Hexagonal Ti2CrRuN4 from first principles

Ti2CrRuN4 was built from Ti2MoRuN4 (P-6m2; itself made from MoN by substitution) by replacing Mo by Cr.

Structure relaxed by r2SCAN in our DFT code. Also run on that structure: RPA@r2SCAN (VASP). Relaxed separately: the hybrid HSE06 (our DFT code) and PBEsol (our DFT code).

Computing times, on virtual CPUs of a shared AMD EPYC server
Method | k-points | One run
r2SCAN (our DFT code) | 14×14×3 | 35 s on 1 CPU
r2SCAN (VASP) | 14×14×3 | not given
PBEsol (our DFT code) | 14×14×3 | 25 s on 1 CPU
LAK (VASP) | 14×14×3 | not given
r2SCAN-L (VASP) | 14×14×3 | not given
HISS (our DFT code) | 11×11×3 | 53 s on 2 CPUs
HSE06 (our DFT code) | 11×11×3 | 32 s on 4 CPUs
RPA@r2SCAN (VASP) | n/a | not given
One run is the wall time to compute the 8-atom cell from scratch, at fixed geometry with those k-points, plus any analysis of its bands, orbitals and charges, which differs between methods. The RPA's time for a cell covers about twenty starts of its program, on the primitive cell and several k-meshes, which count as one run.

A machine-learned potential finds that this structure, once disturbed, distorts and gains at least 89 meV per atom. The properties listed below are for a state with no moment on Cr. The RPA's numerical error is about 5 meV per atom in a crystal with a clear gap and 15 in one without, or at times three times that, so it doesn't resolve smaller differences. Its formation energies count from magnetic elements whose own energies can be 0.1 to 0.2 eV per atom off. HSE06 tends to make a metal's bands too wide and its moments too large, so a GGA is often nearer to measurement. The density of states is a broadened average over interpolated bands, and can be 20% or more from the value at the Fermi level itself.

The crystal is hexagonal, P-6m2 (No. 187), with a = 2.835 Å, c = 10.716 Å. Its sites are N 2h (1/3, 2/3, 0.1139), 2i (2/3, 1/3, 0.3567); Ti 2g (0, 0, 0.2467); Cr 1a (0, 0, 0); Ru 1b (0, 0, 1/2).

Formation energy (eV/atom): r2SCAN gives −0.721, HSE06 gives −0.460, PBEsol gives −0.800, RPA@r2SCAN gives −0.610
Volume per atom (Å³): r2SCAN gives 9.33, HSE06 gives 9.14, PBEsol gives 9.10
Bulk modulus (GPa): PBEsol gives 305
Density of states at E_F (states/eV per atom): r2SCAN gives 0.60, HSE06 gives 0.37, PBEsol gives 0.64
Highest phonon at Γ (cm⁻¹): PBEsol gives 639

It has no band gap in r2SCAN, and the states at the Fermi level are mainly Cr d, Ru d and Ti d. It has none in HISS or HSE06 either.

At 0 K, PBEsol finds no imaginary vibration at the zone centre, though HSE06 finds it unstable, with imaginary vibration at the zone centre (down to 250i cm⁻¹).